Computed properties of ZnV2O4 (R3m)

The starting structure is Materials Project mp-1048892.

Structure relaxed by PBEsol in the program VASP. Also run on that structure: MS1 (VASP) and r2SCAN (Quantum ESPRESSO).

Computing times, on virtual CPUs of a shared Intel Xeon server
Method | k-points | One run
PBEsol (VASP) | 6×6×6 | not given
MS1 (VASP) | 6×6×6 | not given
r2SCAN (Quantum ESPRESSO) | 6×6×6 | 24 min on 16 CPUs
HSE06 (VASP) | 4×4×4 | not given
One run is the wall time to compute the 14-atom cell from scratch, at fixed geometry with those k-points, plus any analysis of its bands, orbitals and charges, which differs between methods.

PBEsol often misses the gap of magnetic compounds like this one. MS1 is a meta-GGA “made simple”, with one fitted parameter. The density of states is a broadened average over interpolated bands, and can be 20% or more from the value at the Fermi level itself. The spins were started parallel.

Trigonal, R3m (No. 160, hexagonal axes), with a = 5.848 Å, c = 14.816 Å
O 3a (0, 0, 0.7577), 3a (0, 0, 0.2436), 9b (0.5125, 0.0251, 0.2452), 9b (0.1634, 0.3267, 0.0912)
V 3a (0, 0, 0.3737), 9b (0.3400, 0.1700, 0.1671)
Zn 3a (0, 0, 0.0017), 3a (0, 0, 0.6226)

Property | Method and value
Formation energy (eV/atom) | PBEsol gives −2.040
Spin moment per atom (μB) | PBEsol gives 0.57, MS1 gives 0.45, r2SCAN gives 0.57
Volume per atom (Å³) | PBEsol gives 10.45
Density of states within 0.4 eV of E_F (states/eV per atom) | PBEsol gives 0.53, MS1 gives 0.59, r2SCAN gives 0.42

It has no band gap in PBEsol, and the states at the Fermi level are mainly V d.

A sample of this composition has been made, with a cell that fits Fd-3m (Weaver, 2015).

In PBEsol an antiparallel order lies 104 meV per V atom lower.